Cubic Si3Bi4 from first principles

Si3Bi4 was modelled from Si3As4 (P-43m) by replacing As by Bi.

Structure relaxed by r2SCAN in the program VASP. Also run on that structure: the hybrid HSE06+D3(BJ) (VASP). Relaxed separately: PBEsol (VASP) and the machine-learned potential PET-OMat-S.

Computing times, on virtual CPUs of a shared Intel Xeon server
Method | k-points | One run
r2SCAN (VASP) | 7×7×7 | not given
r2SCAN (GPAW) | 7×7×7 | 3.7 min on 8 CPUs
PBEsol (VASP) | 7×7×7 | not given
SCAN (VASP) | 7×7×7 | not given
HSE06+D3(BJ) (VASP) | 4×4×4 | not given
PET-OMat-S | n/a | under 1 s on 1 CPU
One run is the wall time to compute the 7-atom cell from scratch, at fixed geometry with those k-points, plus any analysis of its bands, orbitals and charges, which differs between methods.

Spin-orbit coupling is left out of the properties listed below, though the crystal holds Bi.

Band gap (eV): r2SCAN gives 0.27, HSE06+D3(BJ) gives 0.40, PBEsol gives 0.00
Formation energy (eV/atom): r2SCAN gives 0.309, PBEsol gives 0.305, PET-OMat-S gives 0.341
Volume per atom (Å³): r2SCAN gives 31.33, PBEsol gives 30.46, PET-OMat-S gives 32.39
Bulk modulus (GPa): r2SCAN gives 42, PBEsol gives 43, PET-OMat-S gives 36
Shear modulus (GPa): r2SCAN gives 20, PBEsol gives 18, PET-OMat-S gives 16
Debye temperature from elasticity (K): r2SCAN gives 181, PBEsol gives 169, PET-OMat-S gives 162

At 0 K, PBEsol finds no imaginary vibration at the zone centre. In r2SCAN it is unstable against its elements.

The crystal is cubic (P-43m). Its primitive cell in JSON:
{"lattice_angstrom": [[3.4816, -2.4618, 4.264], [3.4816, 4.9237, 0.0], [-3.4816, 2.4618, 4.264]], "species": ["Si", "Si", "Si", "Bi", "Bi", "Bi", "Bi"], "fractional": [[0.5, 0.0, 0.0], [0.0, 0.0, 0.5], [0.0, 0.5, 0.0], [0.2789, 0.2789, 0.2789], [0.2789, 0.7211, 0.7211], [0.7211, 0.2789, 0.7211], [0.7211, 0.7211, 0.2789]]}